Tetragonal Cs3RbN6Br2 from first principles

Cs3RbN6Br2 was derived from Rb2N3I (P4/mbm) by replacing 75% of the Rb by Cs in an ordered pattern, then replacing I by Br.

r2SCAN: meta-GGA DFT (our DFT code), gave the structure
HSE06: hybrid DFT (our DFT code), at the r2SCAN geometry
PBEsol: plane-wave DFT (our DFT code), relaxed for itself
PET-OMat-S: machine-learned potential, relaxed for itself

Computing times, on virtual CPUs of a shared AMD EPYC server
Method | k-points | One run
r2SCAN (our DFT code) | 4×4×3 | 52 s on 1 CPU
PBEsol (our DFT code) | 4×4×3 | 33 s on 1 CPU
r2SCAN+D3(BJ) (our DFT code) | 4×4×3 | 1.9 min on 1 CPU
SCAN+rVV10 (VASP) | 4×4×3 | not given
HSE06 (our DFT code) | 3×3×2 | 64 s on 1 CPU
DD-RSH-CAM (our DFT code) | 3×3×2 | 1.9 min on 1 CPU
HSE06+BSE (VASP) | 4×4×3 | not given
PET-OMat-S | n/a | under 1 s on 1 CPU
One run is the wall time to compute the 12-atom cell from scratch, at fixed geometry with those k-points, plus any analysis of its bands, orbitals and charges, which differs between methods. One run of DD-RSH-CAM (our DFT code) leaves out the run for its permittivity. The time of a method with +BSE in its name includes its semilocal bands and screening, but not the run whose gap it borrows.

The formation energy's elemental references include the Br2 molecule.

Property | r2SCAN | HSE06 | PBEsol | PET-OMat-S
Band gap (eV) | 4.61 | 5.24 | 4.08 | n/a
Formation energy (eV/atom) | −0.833 | n/a | −0.775 | −0.785
Volume per atom (Å³) | 26.96 | n/a | 25.94 | 28.29
Mean static permittivity | 6.4 | n/a | 7.2 | n/a
Bulk modulus (GPa) | n/a | n/a | 16 | 14
Mean electronic permittivity | 2.67 | n/a | 2.90 | n/a
Shear modulus (GPa) | n/a | n/a | 9 | 8
Debye temperature from elasticity (K) | n/a | n/a | 167 | 158

In r2SCAN the gap is direct; the valence edge is mainly N p. The hybrid DD-RSH-CAM in our DFT code disagrees on the band gap, giving 7.15 eV. Excitons were added by the Bethe-Salpeter equation (HSE06+BSE, in VASP), on PBEsol bands moved rigidly to the gap of HSE06. In tests, such excitons' binding energies lay up to 35% above those of published calculations. The ions are held still. In a polar crystal their screening weakens the real binding, at times severalfold if it is well under 1 eV. The equation's k-mesh and limited bands can put its refractive index 5% off, or 10% near the absorption edge. HSE06's gap is often 1 to 3 eV too narrow in a wide-gap crystal, and about 1 eV in a thin film, which puts the excitons too low by as much, and an index up to 15% too high. In HSE06+BSE, the lowest direct exciton's binding energy is 2.52 eV and the mean refractive index at 589 nm is 1.81. The binding energy counts from the smallest direct gap, and that exciton is dark or weak.

At 0 K, r2SCAN finds no imaginary vibration at the zone centre.

The crystal is tetragonal, P4 (No. 75), with a = 6.294 Å, c = 8.167 Å. Its sites are N 2c (0, 1/2, 0.495), 4d (0.373, 0.137, 0.495); Cs 1a (0, 0, 0.246), 1a (0, 0, 0.751), 1b (1/2, 1/2, 0.759); Rb 1b (1/2, 1/2, 0.259); Br 2c (0, 1/2, 0.008). Cs has 4 Br at 3.70 to 3.78 and 4 N at 3.23 to 3.26 Å; Rb has 4 Br at 3.76 and 4 N at 3.09 Å.